Crystal record: Ag2FeCuSb2O8 (P-4)

This crystal was modelled from AgCuAsO4 (I-4) by replacing 50% of the Cu by Fe in an ordered pattern, then replacing As by Sb.

How was it computed?
Our DFT code relaxed the cell in PBEsol, with our DFT code's soft PAW datasets, plane waves to 420 eV, Gaussian smearing of 0.1 eV. That geometry also served for OFR2 (VASP). A copy was also relaxed with the machine-learned potential PET-OMat-S.

Computing times, on virtual CPUs of a shared AMD EPYC server
Method | k-points | One run
PBEsol (our DFT code) | 5×5×5 | 1.7 min on 1 CPU
OFR2 (VASP) | 5×5×5 | not given
r2SCAN (our DFT code) | 5×5×5 | 91 s on 1 CPU
HSE06 (our DFT code) | 5×5×5 | 79 s on 12 CPUs
HSE06 (VASP) | 3×3×3 | not given
PET-OMat-S | n/a | under 1 s on 1 CPU
PBEsol+DMFT (w2dynamics) | 6×6×6 | not given
One run is the wall time to compute the 14-atom cell from scratch, at fixed geometry with those k-points, plus any analysis of its bands, orbitals and charges, which differs between methods. DMFT's k-points and times are for primitive cells, which can have fewer atoms, and one run covers its bands and all the iterations of its loop.

PBEsol often misses the gap of magnetic compounds like this one. OFR2 is an orbital-free form of r2SCAN, made for metals, which takes the density's Laplacian in place of the kinetic energy density. Bulk Ag2FeCuSb2O8 was computed with parallel spins. At its relaxed geometry under PBEsol, one antiparallel start ends about 25 meV per magnetic atom higher, and no other order was tried.

Where are the atoms?
The crystal is tetragonal (P-4). Its primitive cell in POSCAR format:
Ag2FeCuSb2O8
1.0
0 5.7998 0
5.7998 0 0
0 0 -6.0251
O Fe Cu Sb Ag
8 1 1 2 2
Direct
0.2816 0.8424 0.4186
0.7786 0.3274 0.9317
0.3274 0.2214 0.0683
0.8424 0.7184 0.5814
0.2214 0.6726 0.9317
0.7184 0.1576 0.4186
0.1576 0.2816 0.5814
0.6726 0.7786 0.0683
0 0 0.5
0.5 0.5 0
0 0.5 0.7668
0.5 0 0.2332
0 0 0
0.5 0.5 0.5

What does the calculation predict?
Property | Method and value
Formation energy (eV/atom) | PBEsol gives −0.735
Spin moment per atom (μB) | PBEsol gives 0.36, OFR2 gives 0.36
Volume per atom (Å³) | PBEsol gives 14.48, PET-OMat-S gives 16.26
Bulk modulus (GPa) | PBEsol gives 51, PET-OMat-S gives 43

It has no band gap in PBEsol, and the states at the Fermi level are mainly Fe d, O p and Cu d. PBEsol in the program GPAW has no result, as it didn't converge within the allowed steps. Dynamical mean-field theory (PBEsol+DMFT in w2dynamics; U = 9.4 eV and J = 0.98 eV on Cu d; U = 7.2 eV and J = 0.82 eV on Fe d; a static U of 8 eV on O p and 2 eV on Sb p) describes the paramagnet at 600 K. Such results depend on U and J, and some true Mott insulators stay metals. The paramagnet is a metal whose carriers scatter off the localised d electrons of Cu, so no mass enhancement is given. It has unscreened d moments of up to 3.8 μB.

What is known of its stability?
At 0 K, PBEsol finds no imaginary vibration at the zone centre.